Crystal record: Mo6SnPt (Pm-3)

Mo6SnPt was derived from Mo3Sn (Pm-3n) by replacing 50% of the Sn by Pt in an ordered pattern.

Method
r2SCAN: meta-GGA DFT (VASP), gave the structure
PET-OMAD-S: machine-learned potential, relaxed for itself

Computing times, on virtual CPUs of a shared Intel Xeon server
Method | k-points | One run
r2SCAN (VASP) | 7×7×7 | not given
rSCAN (GPAW) | 7×7×7 | 3 min on 6 CPUs
r2SCAN-L (VASP) | 7×7×7 | not given
HSE06 (VASP) | 6×6×6 | not given
HSE12s (VASP) | 6×6×6 | not given
PET-OMAD-S | n/a | under 1 s on 1 CPU
PBEsol+DMFT (w2dynamics) | 10×10×10 | not given
One run is the wall time to compute the 8-atom cell from scratch, at fixed geometry with those k-points, plus any analysis of its bands, orbitals and charges, which differs between methods. HSE06 (VASP) takes its exact exchange from every second k-point along each axis. DMFT's k-points and times are for primitive cells, which can have fewer atoms, and one run covers its bands and all the iterations of its loop.

The thermal expansion is from quasi-harmonic theory to first order, for the perfect crystal. Against 74 measured crystals, r2SCAN's mean coefficient was typically 10% off, and one time in ten 30% or more. PBEsol's was no worse, at 9% and 21%. The phonons were computed in supercells, with k-meshes of their own. The learned potential's expansion is only a rough guide: typically 10% off PBEsol's, and at times a third or more. The heat capacity is that of harmonic phonons and any free electrons at the static lattice, with the work of expansion. Against 65 measured crystals, the heat capacity in r2SCAN or PBEsol was typically 1.5% off, and one time in ten 5% or more.

Structure
The crystal is cubic (Pm-3). Its primitive cell in POSCAR format:
Mo6SnPt
1.0
5.0423 0 0
0 5.0423 0
0 0 5.0423
Mo Pt Sn
6 1 1
Direct
0.2494 0 0.5
0.7506 0 0.5
0.5 0.7506 0
0.5 0.2494 0
0 0.5 0.7506
0 0.5 0.2494
0 0 0
0.5 0.5 0.5

Properties
Formation energy (eV/atom): r2SCAN gives −0.037, PET-OMAD-S gives −0.070
Volume per atom (Å³): r2SCAN gives 16.02, PET-OMAD-S gives 15.68
Mean linear thermal expansion coefficient at 300 K (10⁻⁶/K): r2SCAN gives 5.95, PET-OMAD-S gives 6.49
Heat capacity at constant pressure at 300 K (J/(K·mol of atoms)): r2SCAN gives 23.6, PET-OMAD-S gives 23.6

It has no band gap in r2SCAN. It has none in HSE06 or HSE12s either. Dynamical mean-field theory (PBEsol+DMFT in w2dynamics; U = 3.2 eV and J = 0.53 eV on Mo d) describes the paramagnet at 600 K. Such results depend on U and J. The paramagnet is a Fermi liquid. It has a mass enhancement of 1.1 and no large unscreened d moment.

Stability
At 0 K, r2SCAN finds no imaginary vibration at the zone centre. Its r2SCAN energy of mixing from Mo3Sn and Mo3Pt in the Pm-3n structure is −10 meV/atom.